Relaxed structures: Ga5AlN3As3

Biaxial strain was applied to Ga5AlN3As3 in the (0001) plane. Positive strain is tensile. The atoms and the rest of the lattice relaxed, so that the only stress is the imposed one.

Ga5AlN3As3 (P3m1), -2.4% biaxial strain in the (0001) plane, relaxed in r2SCAN (VASP):
{"group": "P3m1", "cell": {"a": 3.483, "c": 18.208}, "sites": [["Al", "1a", 0, 0, 0.8186], ["As", "1a", 0, 0, 0.2889], ["As", "1a", 0, 0, 0.6239], ["As", "1a", 0, 0, 0.9537], ["Ga", "1a", 0, 0, 0.1537], ["Ga", "1a", 0, 0, 0.4885], ["Ga", "1c", "2/3", "1/3", 0.017], ["Ga", "1c", "2/3", "1/3", 0.3519], ["Ga", "1c", "2/3", "1/3", 0.6857], ["N", "1c", "2/3", "1/3", 0.1243], ["N", "1c", "2/3", "1/3", 0.4595], ["N", "1c", "2/3", "1/3", 0.7942]]}

Ga5AlN3As3 (P3m1), -2.4% biaxial strain in the (0001) plane, relaxed in PBEsol (VASP):
{"group": "P3m1", "cell": {"a": 3.466, "c": 18.336}, "sites": [["Al", "1a", 0, 0, 0.8184], ["As", "1a", 0, 0, 0.2881], ["As", "1a", 0, 0, 0.6231], ["As", "1a", 0, 0, 0.9533], ["Ga", "1a", 0, 0, 0.1531], ["Ga", "1a", 0, 0, 0.4869], ["Ga", "1c", "2/3", "1/3", 0.0183], ["Ga", "1c", "2/3", "1/3", 0.3529], ["Ga", "1c", "2/3", "1/3", 0.6874], ["N", "1c", "2/3", "1/3", 0.1244], ["N", "1c", "2/3", "1/3", 0.4595], ["N", "1c", "2/3", "1/3", 0.7947]]}

Ga5AlN3As3 (P3m1), -1.2% biaxial strain in the (0001) plane, relaxed in r2SCAN (VASP):
{"group": "P3m1", "cell": {"a": 3.526, "c": 18.091}, "sites": [["Al", "1a", 0, 0, 0.8185], ["As", "1a", 0, 0, 0.2895], ["As", "1a", 0, 0, 0.6244], ["As", "1a", 0, 0, 0.9544], ["Ga", "1a", 0, 0, 0.1538], ["Ga", "1a", 0, 0, 0.4881], ["Ga", "1c", "2/3", "1/3", 0.0166], ["Ga", "1c", "2/3", "1/3", 0.3511], ["Ga", "1c", "2/3", "1/3", 0.6852], ["N", "1c", "2/3", "1/3", 0.1247], ["N", "1c", "2/3", "1/3", 0.4594], ["N", "1c", "2/3", "1/3", 0.7943]]}

Ga5AlN3As3 (P3m1), -1.2% biaxial strain in the (0001) plane, relaxed in PBEsol (VASP):
{"group": "P3m1", "cell": {"a": 3.509, "c": 18.192}, "sites": [["Al", "1a", 0, 0, 0.8177], ["As", "1a", 0, 0, 0.2889], ["As", "1a", 0, 0, 0.6238], ["As", "1a", 0, 0, 0.9537], ["Ga", "1a", 0, 0, 0.1529], ["Ga", "1a", 0, 0, 0.4872], ["Ga", "1c", "2/3", "1/3", 0.0177], ["Ga", "1c", "2/3", "1/3", 0.3526], ["Ga", "1c", "2/3", "1/3", 0.6863], ["N", "1c", "2/3", "1/3", 0.1247], ["N", "1c", "2/3", "1/3", 0.4599], ["N", "1c", "2/3", "1/3", 0.7945]]}

Ga5AlN3As3 (P3m1), +1.2% biaxial strain in the (0001) plane, relaxed in r2SCAN (VASP):
{"group": "P3m1", "cell": {"a": 3.612, "c": 17.88}, "sites": [["Al", "1a", 0, 0, 0.8183], ["As", "1a", 0, 0, 0.2909], ["As", "1a", 0, 0, 0.6255], ["As", "1a", 0, 0, 0.9555], ["Ga", "1a", 0, 0, 0.1537], ["Ga", "1a", 0, 0, 0.4879], ["Ga", "1c", "2/3", "1/3", 0.0154], ["Ga", "1c", "2/3", "1/3", 0.3501], ["Ga", "1c", "2/3", "1/3", 0.6839], ["N", "1c", "2/3", "1/3", 0.1249], ["N", "1c", "2/3", "1/3", 0.4597], ["N", "1c", "2/3", "1/3", 0.7942]]}

Ga5AlN3As3 (P3m1), +1.2% biaxial strain in the (0001) plane, relaxed in PBEsol (VASP):
{"group": "P3m1", "cell": {"a": 3.594, "c": 17.941}, "sites": [["Al", "1a", 0, 0, 0.8171], ["As", "1a", 0, 0, 0.2903], ["As", "1a", 0, 0, 0.6251], ["As", "1a", 0, 0, 0.9549], ["Ga", "1a", 0, 0, 0.1528], ["Ga", "1a", 0, 0, 0.4873], ["Ga", "1c", "2/3", "1/3", 0.0166], ["Ga", "1c", "2/3", "1/3", 0.3514], ["Ga", "1c", "2/3", "1/3", 0.6849], ["N", "1c", "2/3", "1/3", 0.1252], ["N", "1c", "2/3", "1/3", 0.4602], ["N", "1c", "2/3", "1/3", 0.7944]]}

Ga5AlN3As3 (P3m1), +2.4% biaxial strain in the (0001) plane, relaxed in r2SCAN (VASP):
{"group": "P3m1", "cell": {"a": 3.654, "c": 17.784}, "sites": [["Al", "1a", 0, 0, 0.8181], ["As", "1a", 0, 0, 0.2915], ["As", "1a", 0, 0, 0.6261], ["As", "1a", 0, 0, 0.956], ["Ga", "1a", 0, 0, 0.1536], ["Ga", "1a", 0, 0, 0.4879], ["Ga", "1c", "2/3", "1/3", 0.0149], ["Ga", "1c", "2/3", "1/3", 0.3496], ["Ga", "1c", "2/3", "1/3", 0.6834], ["N", "1c", "2/3", "1/3", 0.125], ["N", "1c", "2/3", "1/3", 0.4598], ["N", "1c", "2/3", "1/3", 0.7942]]}

Ga5AlN3As3 (P3m1), +2.4% biaxial strain in the (0001) plane, relaxed in PBEsol (VASP):
{"group": "P3m1", "cell": {"a": 3.636, "c": 17.835}, "sites": [["Al", "1a", 0, 0, 0.8169], ["As", "1a", 0, 0, 0.2909], ["As", "1a", 0, 0, 0.6257], ["As", "1a", 0, 0, 0.9555], ["Ga", "1a", 0, 0, 0.1527], ["Ga", "1a", 0, 0, 0.4872], ["Ga", "1c", "2/3", "1/3", 0.0161], ["Ga", "1c", "2/3", "1/3", 0.3508], ["Ga", "1c", "2/3", "1/3", 0.6843], ["N", "1c", "2/3", "1/3", 0.1253], ["N", "1c", "2/3", "1/3", 0.4603], ["N", "1c", "2/3", "1/3", 0.7944]]}

Ga5AlN3As3 (P3m1), +2.4% biaxial strain in the (0001) plane, other dimensions held, relaxed in r2SCAN (VASP):
{"group": "P3m1", "cell": {"a": 3.654, "c": 17.98}, "sites": [["Al", "1a", 0, 0, 0.8183], ["As", "1a", 0, 0, 0.2915], ["As", "1a", 0, 0, 0.626], ["As", "1a", 0, 0, 0.956], ["Ga", "1a", 0, 0, 0.1539], ["Ga", "1a", 0, 0, 0.488], ["Ga", "1c", "2/3", "1/3", 0.0152], ["Ga", "1c", "2/3", "1/3", 0.3499], ["Ga", "1c", "2/3", "1/3", 0.6835], ["N", "1c", "2/3", "1/3", 0.1246], ["N", "1c", "2/3", "1/3", 0.4594], ["N", "1c", "2/3", "1/3", 0.7937]]}

Ga5AlN3As3 (P3m1), +2.4% biaxial strain in the (0001) plane, other dimensions held, relaxed in PBEsol (VASP):
{"group": "P3m1", "cell": {"a": 3.636, "c": 18.059}, "sites": [["Al", "1a", 0, 0, 0.8172], ["As", "1a", 0, 0, 0.2908], ["As", "1a", 0, 0, 0.6256], ["As", "1a", 0, 0, 0.9555], ["Ga", "1a", 0, 0, 0.1528], ["Ga", "1a", 0, 0, 0.4873], ["Ga", "1c", "2/3", "1/3", 0.0164], ["Ga", "1c", "2/3", "1/3", 0.3512], ["Ga", "1c", "2/3", "1/3", 0.6846], ["N", "1c", "2/3", "1/3", 0.1247], ["N", "1c", "2/3", "1/3", 0.4598], ["N", "1c", "2/3", "1/3", 0.794]]}
